Relaxed structures: GaAs

In GaAs, one As atom in 16 was replaced by Si, P or S. All runs used one cell of 32 atoms, in which the atoms and the lattice relaxed.

Si substituting for As in GaAs (F-43m), 1 in 16, relaxed in PBE (VASP):
{"group": "I-43m", "cell": {"a": 11.481}, "sites": [["As", "6b", 0, 0, 0.5], ["As", "24g", 0.0011, 0.2497, 0.7503], ["Ga", "8c", 0.1212, 0.1212, 0.8788], ["Ga", "24g", 0.125, 0.125, 0.3743], ["Si", "2a", 0, 0, 0]]}

P substituting for As in GaAs (F-43m), 1 in 16, relaxed in PBE (VASP):
{"group": "I-43m", "cell": {"a": 11.463}, "sites": [["As", "6b", 0, 0, 0.5], ["As", "24g", 0.0001, 0.249, 0.751], ["Ga", "8c", 0.1215, 0.1215, 0.8785], ["Ga", "24g", 0.1252, 0.3745, 0.6255], ["P", "2a", 0, 0, 0]]}

S substituting for As in GaAs (F-43m), 1 in 16, relaxed in PBE (VASP):
{"group": "I-43m", "cell": {"a": 11.519}, "sites": [["As", "6b", 0, 0, 0.5], ["As", "24g", 0.0014, 0.2494, 0.2494], ["Ga", "8c", 0.1259, 0.1259, 0.8741], ["Ga", "24g", 0.1244, 0.3747, 0.6253], ["S", "2a", 0, 0, 0]]}
